Relaxed structures: ZnTiO3

In ZnTiO3, every Zn atom was replaced by Ge or Sn. Each began in the structure of ZnTiO3, and the atoms and the lattice relaxed within its symmetry.

ZnTiO3 (R-3), relaxed in HISS:
{"group": "R-3", "cell": {"a": 5.046, "c": 13.84}, "sites": [["O", "18f", 0.0158, 0.6443, 0.9219], ["Ti", "6c", 0, 0, 0.3528], ["Zn", "6c", 0, 0, 0.1379]]}

GeTiO3 (R-3), relaxed in r2SCAN (doubtful: two programs disagree under PBEsol):
{"group": "R-3", "cell": {"a": 4.977, "c": 20.289}, "sites": [["Ge", "6c", 0, 0, 0.1005], ["O", "18f", 0.0016, 0.3398, 0.0523], ["Ti", "6c", 0, 0, 0.3269]]}

GeTiO3 (R-3), relaxed in PBEsol (doubtful: two programs disagree under PBEsol):
{"group": "R-3", "cell": {"a": 4.976, "c": 19.75}, "sites": [["Ge", "6c", 0, 0, 0.1029], ["O", "18f", 0.0021, 0.6597, 0.0538], ["Ti", "6c", 0, 0, 0.3274]]}

GeTiO3 (R-3), relaxed in HISS:
{"group": "R-3", "cell": {"a": 4.944, "c": 21.152}, "sites": [["Ge", "6c", 0, 0, 0.0959], ["O", "18f", 0.0006, 0.6608, 0.0494], ["Ti", "6c", 0, 0, 0.3298]]}

GeTiO3 (R-3), relaxed in HSE06 (doubtful: it relaxed to a cell whose proportions differ from the given one's by over 8%):
{"group": "R-3", "cell": {"a": 4.972, "c": 22.023}, "sites": [["Ge", "6c", 0, 0, 0.0924], ["O", "18f", 0.0006, 0.6595, 0.0479], ["Ti", "6c", 0, 0, 0.3284]]}

SnTiO3 (R-3), relaxed in r2SCAN:
{"group": "R-3", "cell": {"a": 5.075, "c": 21.64}, "sites": [["O", "18f", 0.0007, 0.6453, 0.0493], ["Sn", "6c", 0, 0, 0.1015], ["Ti", "6c", 0, 0, 0.3297]]}

SnTiO3 (R-3), relaxed in PBEsol:
{"group": "R-3", "cell": {"a": 5.073, "c": 20.575}, "sites": [["O", "18f", 0.0012, 0.6434, 0.0519], ["Sn", "6c", 0, 0, 0.1064], ["Ti", "6c", 0, 0, 0.3296]]}

SnTiO3 (R-3), relaxed in HISS:
{"group": "R-3", "cell": {"a": 5.037, "c": 22.347}, "sites": [["O", "18f", 0.0003, 0.3547, 0.047], ["Sn", "6c", 0, 0, 0.0978], ["Ti", "6c", 0, 0, 0.3323]]}

SnTiO3 (R-3), relaxed in HSE06 (doubtful: it relaxed to a cell whose proportions differ from the given one's by over 8%):
{"group": "R-3", "cell": {"a": 5.066, "c": 23.427}, "sites": [["O", "18f", 0.0001, 0.3563, 0.0452], ["Sn", "6c", 0, 0, 0.0934], ["Ti", "6c", 0, 0, 0.3317]]}

SnTiO3 (R-3m), held on the lattice of ZnTiO3, relaxed in r2SCAN:
{"group": "R-3m", "cell": {"a": 5.071, "c": 13.874}, "sites": [["O", "18h", 0.0147, 0.5073, 0.9122], ["Sn", "6c", 0, 0, 0.1201], ["Ti", "6c", 0, 0, 0.3474]]}

SnTiO3 (R-3m), held on the lattice of ZnTiO3, relaxed in PBEsol:
{"group": "R-3m", "cell": {"a": 5.061, "c": 13.822}, "sites": [["O", "18h", 0.0147, 0.5073, 0.912], ["Sn", "6c", 0, 0, 0.1183], ["Ti", "6c", 0, 0, 0.3472]]}

SnTiO3 (R-3m), held on the lattice of ZnTiO3, relaxed in HISS:
{"group": "R-3m", "cell": {"a": 5.047, "c": 13.84}, "sites": [["O", "18h", 0.0145, 0.5072, 0.913], ["Sn", "6c", 0, 0, 0.1221], ["Ti", "6c", 0, 0, 0.3473]]}

SnTiO3 (R-3m), held on the lattice of ZnTiO3, relaxed in HSE06:
{"group": "R-3m", "cell": {"a": 5.068, "c": 13.914}, "sites": [["O", "18h", 0.0143, 0.5072, 0.9131], ["Sn", "6c", 0, 0, 0.1211], ["Ti", "6c", 0, 0, 0.3472]]}
